Relaxed structures: NbP

Biaxial strain was applied to NbP in the (001) plane. Positive strain is tensile. The atoms and the rest of the lattice relaxed, so that the only stress is the imposed one.

NbP (I41md), +0.75% biaxial strain in the (001) plane, relaxed in PBEsol (Quantum ESPRESSO):
{"group": "I4_1md", "cell": {"a": 3.344, "c": 11.201}, "sites": [["Nb", "4a", 0, 0, 0.2506], ["P", "4a", 0, 0, 0.8321]]}

NbP (I41md), +1.5% biaxial strain in the (001) plane, relaxed in PBEsol (Quantum ESPRESSO):
{"group": "I4_1md", "cell": {"a": 3.369, "c": 11.129}, "sites": [["Nb", "4a", 0, 0, 0.2509], ["P", "4a", 0, 0, 0.8318]]}

NbP (I41md), +2.25% biaxial strain in the (001) plane, relaxed in PBEsol (Quantum ESPRESSO):
{"group": "I4_1md", "cell": {"a": 3.394, "c": 11.067}, "sites": [["Nb", "4a", 0, 0, 0.2511], ["P", "4a", 0, 0, 0.8315]]}

NbP (I41md), +2.25% biaxial strain in the (001) plane, other dimensions held, relaxed in PBEsol (Quantum ESPRESSO):
{"group": "I4_1md", "cell": {"a": 3.394, "c": 11.288}, "sites": [["Nb", "4a", 0, 0, 0.2506], ["P", "4a", 0, 0, 0.832]]}
